Relaxed structures: Ba2BiNbO6

In Ba2BiNbO6, every Ba atom was replaced by Sr or Pb. Each began in the structure of Ba2BiNbO6, and the atoms and the lattice relaxed within its symmetry.

Ba2BiNbO6 (C2/m), relaxed in r2SCAN+rVV10:
{"group": "C2/m", "cell": {"a": 10.424, "b": 6.02, "c": 6.096, "beta": 125.32}, "sites": [["Ba", "4i", 0.2489, 0, 0.7443], ["Bi", "2a", 0, 0, 0], ["Nb", "2d", 0, 0.5, 0.5], ["O", "4i", 0.2293, 0.5, 0.7949], ["O", "8j", 0.0357, 0.2671, 0.308]]}

Sr2BiNbO6 (C2/m), unstable to distortion according to a learned potential, relaxed in r2SCAN+rVV10:
{"group": "C2/m", "cell": {"a": 10.103, "b": 5.888, "c": 5.965, "beta": 124.44}, "sites": [["Bi", "2a", 0, 0, 0], ["Nb", "2d", 0, 0.5, 0.5], ["O", "4i", 0.2258, 0.5, 0.83], ["O", "8j", 0.0603, 0.264, 0.334], ["Sr", "4i", 0.2465, 0, 0.7289]]}

Pb2BiNbO6 (C2/m), unstable to distortion according to a learned potential, relaxed in r2SCAN:
{"group": "C2/m", "cell": {"a": 10.086, "b": 5.881, "c": 6.141, "beta": 124.34}, "sites": [["Bi", "2a", 0, 0, 0], ["Nb", "2d", 0, 0.5, 0.5], ["O", "4i", 0.2223, 0.5, 0.8129], ["O", "8j", 0.0637, 0.2595, 0.3404], ["Pb", "4i", 0.2441, 0, 0.7095]]}

Pb2BiNbO6 (C2/m), unstable to distortion according to a learned potential, relaxed in r2SCAN+rVV10:
{"group": "C2/m", "cell": {"a": 10.062, "b": 5.853, "c": 6.119, "beta": 124.47}, "sites": [["Bi", "2a", 0, 0, 0], ["Nb", "2d", 0, 0.5, 0.5], ["O", "4i", 0.2229, 0.5, 0.8162], ["O", "8j", 0.064, 0.2591, 0.341], ["Pb", "4i", 0.2447, 0, 0.7131]]}

Sr2BiNbO6 (C2/m), held on the lattice of Ba2BiNbO6, relaxed in HSE06:
{"group": "C2/m", "cell": {"a": 10.428, "b": 6.032, "c": 6.087, "beta": 125.24}, "sites": [["Bi", "2a", 0, 0, 0], ["Nb", "2d", 0, 0.5, 0.5], ["O", "4i", 0.2246, 0.5, 0.8234], ["O", "8j", 0.0557, 0.2671, 0.3311], ["Sr", "4i", 0.2475, 0, 0.7272]]}

Sr2BiNbO6 (C2/m), held on the lattice of Ba2BiNbO6, relaxed in r2SCAN+rVV10:
{"group": "C2/m", "cell": {"a": 10.424, "b": 6.02, "c": 6.096, "beta": 125.32}, "sites": [["Bi", "2a", 0, 0, 0], ["Nb", "2d", 0, 0.5, 0.5], ["O", "4i", 0.2255, 0.5, 0.8261], ["O", "8j", 0.0568, 0.2663, 0.332], ["Sr", "4i", 0.2477, 0, 0.7285]]}
